Relaxed structures: CdZn2SSe2

Films of CdZn2SSe2 with (100) faces were cut to different thicknesses. Each has the bulk's composition, and bare surfaces. Indices refer to the conventional cell of the ordered crystal (I-4m2). The in-plane lattice was held at the bulk's, and all atoms relaxed.

CdZn2SSe2 (I-4m2), relaxed in HSE06:
{"group": "I-4m2", "cell": {"a": 4.053, "c": 17.401}, "sites": [["Cd", "2b", 0, 0, 0.5], ["S", "2c", 0, 0.5, 0.25], ["Se", "4f", 0, 0.5, 0.5962], ["Zn", "4e", 0, 0, 0.177]]}

CdZn2SSe2 (I-4m2), relaxed in r2SCAN+D4:
{"group": "I-4m2", "cell": {"a": 4.012, "c": 17.301}, "sites": [["Cd", "2b", 0, 0, 0.5], ["S", "2c", 0, 0.5, 0.25], ["Se", "4f", 0, 0.5, 0.5971], ["Zn", "4e", 0, 0, 0.1775]]}

The (100) surface of CdZn2SSe2 (I-4m2), 4.0 Å film, relaxed in HSE06:
12
Lattice="4.0496 0 0 0 17.4258 0 0 0 15.0025" pbc="T T F"
Se 0 16.491 5.721
Se 0 10.056 5.819
Zn 2.025 11.253 6.348
Zn 0 14.308 6.669
Cd 2.025 17.334 7.059
S 2.025 13.331 7.206
S 0 4.619 7.796
Cd 0 8.621 7.944
Zn 2.025 5.595 8.334
Zn 0 2.54 8.655
Se 2.025 1.343 9.184
Se 2.025 7.778 9.282

The (100) surface of CdZn2SSe2 (I-4m2), 4.0 Å film, relaxed in PBEsol:
12
Lattice="4.0026 0 0 0 17.2268 0 0 0 15.0025" pbc="T T F"
Se 0 16.29 5.718
Se 0 9.95 5.824
Zn 2.001 11.13 6.4
Zn 0 14.146 6.709
Cd 2.001 17.131 7.072
S 2.001 13.181 7.271
S 0 4.568 7.731
Cd 0 8.518 7.931
Zn 2.001 5.532 8.293
Zn 0 2.516 8.603
Se 2.001 1.336 9.178
Se 2.001 7.676 9.284

The (100) surface of CdZn2SSe2 (I-4m2), 4.0 Å film, relaxed in r2SCAN:
12
Lattice="4.0261 0 0 0 17.3758 0 0 0 15.0025" pbc="T T F"
Se 0 16.419 5.72
Se 0 10.052 5.825
Zn 2.013 11.23 6.385
Zn 0 14.264 6.698
Cd 2.013 17.275 7.072
S 2.013 13.295 7.245
S 0 4.608 7.758
Cd 0 8.587 7.93
Zn 2.013 5.576 8.305
Zn 0 2.542 8.618
Se 2.013 1.364 9.177
Se 2.013 7.731 9.283

The (100) surface of CdZn2SSe2 (I-4m2), 4.0 Å film, relaxed in r2SCAN+D4:
12
Lattice="4.0121 0 0 0 17.3013 0 0 0 15.0025" pbc="T T F"
Se 0 16.303 5.708
Se 0 10.035 5.878
Zn 2.006 11.205 6.469
Zn 0 14.198 6.786
Cd 2.006 17.195 7.042
S 2.006 13.246 7.381
S 0 4.595 7.621
Cd 0 8.544 7.96
Zn 2.006 5.547 8.217
Zn 0 2.554 8.533
Se 2.006 1.385 9.125
Se 2.006 7.652 9.295

The (100) surface of CdZn2SSe2 (I-4m2), 6.0 Å film, relaxed in HSE06:
18
Lattice="4.0496 0 0 0 17.4258 0 0 0 17.0051" pbc="T T F"
Se 0 10.442 6.25
Se 0 15.708 6.31
S 0 4.428 6.484
Cd 2.025 17.179 6.81
Zn 2.025 5.461 6.89
Zn 2.025 11.567 6.886
Se 2.025 1.751 8.503
Zn 0 3.215 8.503
Se 2.025 7.286 8.503
Cd 0 9.018 8.503
S 2.025 13.22 8.503
Zn 0 14.554 8.503
Zn 2.025 5.461 10.115
Zn 2.025 11.567 10.119
Cd 2.025 17.179 10.195
S 0 4.428 10.521
Se 0 15.708 10.695
Se 0 10.442 10.755

The (100) surface of CdZn2SSe2 (I-4m2), 6.0 Å film, relaxed in PBEsol:
18
Lattice="4.0026 0 0 0 17.2268 0 0 0 17.0051" pbc="T T F"
Se 0 10.323 6.246
Se 0 15.503 6.318
S 0 4.373 6.49
Zn 2.001 5.391 6.939
Zn 2.001 11.422 6.93
Cd 2.001 16.967 6.869
Se 2.001 1.757 8.503
Zn 0 3.207 8.503
Se 2.001 7.226 8.503
Cd 0 8.953 8.503
S 2.001 13.08 8.503
Zn 0 14.393 8.503
Zn 2.001 5.391 10.066
Zn 2.001 11.422 10.075
Cd 2.001 16.967 10.136
S 0 4.373 10.515
Se 0 15.503 10.687
Se 0 10.323 10.759

The (100) surface of CdZn2SSe2 (I-4m2), 6.0 Å film, relaxed in r2SCAN:
18
Lattice="4.0261 0 0 0 17.3758 0 0 0 17.0051" pbc="T T F"
Se 0 10.428 6.244
Se 0 15.637 6.317
S 0 4.419 6.492
Cd 2.013 17.118 6.841
Zn 2.013 5.439 6.92
Zn 2.013 11.531 6.906
Se 2.013 1.764 8.503
Zn 0 3.221 8.503
Se 2.013 7.271 8.503
Cd 0 9.017 8.503
S 2.013 13.181 8.503
Zn 0 14.503 8.503
Zn 2.013 5.439 10.085
Zn 2.013 11.531 10.099
Cd 2.013 17.118 10.164
S 0 4.419 10.513
Se 0 15.637 10.688
Se 0 10.428 10.761

The (100) surface of CdZn2SSe2 (I-4m2), 6.0 Å film, relaxed in r2SCAN+D4:
18
Lattice="4.0121 0 0 0 17.3013 0 0 0 17.0051" pbc="T T F"
Se 0 10.38 6.237
Se 0 15.56 6.314
S 0 4.397 6.489
Cd 2.006 17.045 6.84
Zn 2.006 5.42 6.919
Zn 2.006 11.485 6.902
Se 2.006 1.756 8.503
Zn 0 3.211 8.503
Se 2.006 7.245 8.503
Cd 0 8.99 8.503
S 2.006 13.123 8.503
Zn 0 14.442 8.503
Zn 2.006 5.42 10.086
Zn 2.006 11.485 10.103
Cd 2.006 17.045 10.165
S 0 4.397 10.516
Se 0 15.56 10.691
Se 0 10.38 10.768

The (100) surface of CdZn2SSe2 (I-4m2), 8.0 Å film, relaxed in HSE06:
24
Lattice="4.0496 0 0 0 17.4258 0 0 0 19.0076" pbc="T T F"
Se 0 10.573 6.215
Se 0 15.611 6.298
S 0 4.43 6.408
Zn 2.025 5.414 6.919
Cd 2.025 17.04 6.947
Zn 2.025 11.593 7.03
Cd 0 8.915 8.236
Zn 0 3.119 8.322
Zn 0 14.467 8.442
Se 2.025 1.692 8.484
Se 2.025 7.235 8.508
S 2.025 13.179 8.688
S 0 4.466 10.319
Se 0 10.405 10.524
Se 0 15.948 10.499
Zn 2.025 5.754 10.565
Zn 2.025 11.832 10.686
Cd 2.025 0.202 10.772
Zn 0 2.88 11.977
Cd 0 8.327 12.061
Zn 0 14.126 12.089
S 2.025 13.143 12.599
Se 2.025 6.898 12.709
Se 2.025 1.86 12.793

The (100) surface of CdZn2SSe2 (I-4m2), 8.0 Å film, relaxed in PBEsol:
24
Lattice="4.0026 0 0 0 17.2268 0 0 0 19.0076" pbc="T T F"
Se 0 10.449 6.225
Se 0 15.412 6.31
S 0 4.381 6.427
Zn 2.001 5.343 6.981
Cd 2.001 16.826 7.017
Zn 2.001 11.44 7.08
Zn 0 3.105 8.336
Cd 0 8.833 8.256
Zn 0 14.301 8.444
Se 2.001 1.693 8.496
Se 2.001 7.157 8.542
S 2.001 13.034 8.698
S 0 4.421 10.309
Se 0 10.306 10.512
Se 0 15.771 10.466
Zn 2.001 5.687 10.564
Zn 2.001 11.719 10.671
Cd 2.001 0.22 10.752
Zn 0 2.827 11.927
Cd 0 8.212 11.991
Zn 0 13.956 12.027
S 2.001 12.994 12.581
Se 2.001 6.798 12.698
Se 2.001 1.836 12.782

The (100) surface of CdZn2SSe2 (I-4m2), 8.0 Å film, relaxed in r2SCAN:
24
Lattice="4.0261 0 0 0 17.3758 0 0 0 19.0076" pbc="T T F"
Se 0 10.561 6.219
Se 0 15.531 6.305
S 0 4.43 6.423
Zn 2.013 5.395 6.958
Cd 2.013 16.965 6.986
Zn 2.013 11.56 7.053
Cd 0 8.91 8.245
Zn 0 3.121 8.323
Zn 0 14.415 8.446
Se 2.013 1.701 8.475
Se 2.013 7.216 8.528
S 2.013 13.138 8.699
S 0 4.45 10.309
Se 0 10.389 10.533
Se 0 15.904 10.479
Zn 2.013 5.727 10.562
Zn 2.013 11.809 10.685
Cd 2.013 0.222 10.763
Zn 0 2.872 11.954
Cd 0 8.277 12.021
Zn 0 14.083 12.05
S 2.013 13.118 12.585
Se 2.013 6.843 12.703
Se 2.013 1.874 12.789

The (100) surface of CdZn2SSe2 (I-4m2), 8.0 Å film, relaxed in r2SCAN+D4:
24
Lattice="4.0121 0 0 0 17.3013 0 0 0 19.0076" pbc="T T F"
Se 0 10.525 6.216
Se 0 15.445 6.306
S 0 4.41 6.417
Zn 2.006 5.376 6.959
Cd 2.006 16.882 6.994
Zn 2.006 11.519 7.059
Cd 0 8.881 8.243
Zn 0 3.106 8.316
Se 2.006 1.69 8.476
Se 2.006 7.19 8.531
Zn 0 14.352 8.454
S 2.006 13.081 8.713
S 0 4.431 10.294
Se 0 10.341 10.532
Se 0 15.84 10.477
Zn 2.006 5.701 10.554
Zn 2.006 11.757 10.692
Cd 2.006 0.231 10.765
Zn 0 2.869 11.948
Cd 0 8.231 12.014
Zn 0 14.027 12.048
S 2.006 13.061 12.591
Se 2.006 6.795 12.701
Se 2.006 1.874 12.792

The (100) surface of CdZn2SSe2 (I-4m2), 10.0 Å film, relaxed in HSE06:
30
Lattice="4.0496 0 0 0 17.4258 0 0 0 21.0101" pbc="T T F"
Se 0 10.462 6.196
Se 0 15.644 6.267
S 0 4.373 6.485
Zn 2.025 5.37 6.922
Cd 2.025 17.083 6.859
Zn 2.025 11.517 6.956
Cd 0 8.889 8.303
Se 2.025 1.72 8.427
Zn 0 14.457 8.404
Zn 0 3.154 8.475
Se 2.025 7.2 8.489
S 2.025 13.17 8.554
Cd 2.025 0.089 10.505
S 0 4.436 10.505
Zn 2.025 5.768 10.505
Se 0 10.414 10.505
Zn 2.025 11.845 10.505
Se 0 15.827 10.505
Zn 0 3.154 12.535
Se 2.025 7.2 12.522
S 2.025 13.17 12.456
Se 2.025 1.72 12.583
Zn 0 14.457 12.606
Cd 0 8.889 12.707
Zn 2.025 5.37 14.088
Zn 2.025 11.517 14.054
Cd 2.025 17.083 14.151
S 0 4.373 14.525
Se 0 15.644 14.743
Se 0 10.462 14.814

The (100) surface of CdZn2SSe2 (I-4m2), 10.0 Å film, relaxed in PBEsol:
30
Lattice="4.0026 0 0 0 17.2268 0 0 0 21.0101" pbc="T T F"
Se 0 10.346 6.215
Se 0 15.443 6.302
S 0 4.311 6.514
Zn 2.001 5.292 6.989
Zn 2.001 11.369 7.022
Cd 2.001 16.868 6.953
Cd 0 8.806 8.32
Zn 0 14.287 8.427
Se 2.001 1.723 8.457
Zn 0 3.14 8.505
Se 2.001 7.126 8.514
S 2.001 13.023 8.581
Cd 2.001 0.091 10.505
S 0 4.401 10.505
Zn 2.001 5.709 10.505
Se 0 10.305 10.505
Zn 2.001 11.716 10.505
Se 0 15.634 10.505
S 2.001 13.023 12.429
Zn 0 3.14 12.505
Se 2.001 7.126 12.496
Se 2.001 1.723 12.553
Zn 0 14.287 12.583
Cd 0 8.806 12.69
Zn 2.001 5.292 14.021
Zn 2.001 11.369 13.989
Cd 2.001 16.868 14.057
S 0 4.311 14.496
Se 0 15.443 14.708
Se 0 10.346 14.795

The (100) surface of CdZn2SSe2 (I-4m2), 10.0 Å film, relaxed in r2SCAN:
30
Lattice="4.0261 0 0 0 17.3758 0 0 0 21.0101" pbc="T T F"
Se 0 10.453 6.202
Se 0 15.57 6.287
S 0 4.362 6.503
Cd 2.013 17.015 6.91
Zn 2.013 5.344 6.961
Zn 2.013 11.484 6.986
Cd 0 8.877 8.304
Se 2.013 1.732 8.435
Zn 0 14.405 8.418
Zn 0 3.159 8.488
Se 2.013 7.177 8.501
S 2.013 13.13 8.57
Cd 2.013 0.095 10.505
S 0 4.429 10.505
Zn 2.013 5.753 10.505
Se 0 10.395 10.505
Zn 2.013 11.814 10.505
Se 0 15.77 10.505
S 2.013 13.13 12.44
Zn 0 3.159 12.522
Se 2.013 7.177 12.509
Se 2.013 1.732 12.575
Zn 0 14.405 12.592
Cd 0 8.877 12.706
Zn 2.013 5.344 14.049
Zn 2.013 11.484 14.024
Cd 2.013 17.015 14.1
S 0 4.362 14.507
Se 0 15.57 14.723
Se 0 10.453 14.808

The (100) surface of CdZn2SSe2 (I-4m2), 10.0 Å film, relaxed in r2SCAN+D4:
30
Lattice="4.0121 0 0 0 17.3013 0 0 0 21.0101" pbc="T T F"
Se 0 10.408 6.201
Se 0 15.493 6.29
S 0 4.339 6.505
Cd 2.006 16.94 6.919
Zn 2.006 5.323 6.966
Zn 2.006 11.438 6.99
Cd 0 8.844 8.307
Se 2.006 1.726 8.442
Zn 0 14.342 8.425
Zn 0 3.149 8.494
Se 2.006 7.148 8.507
S 2.006 13.073 8.578
Cd 2.006 0.095 10.505
S 0 4.412 10.505
Zn 2.006 5.729 10.505
Se 0 10.348 10.505
Zn 2.006 11.762 10.505
Se 0 15.701 10.505
S 2.006 13.073 12.433
Zn 0 3.149 12.516
Se 2.006 7.148 12.503
Se 2.006 1.726 12.568
Zn 0 14.342 12.586
Cd 0 8.844 12.703
Zn 2.006 5.323 14.044
Zn 2.006 11.438 14.02
Cd 2.006 16.94 14.091
S 0 4.339 14.506
Se 0 15.493 14.72
Se 0 10.408 14.81
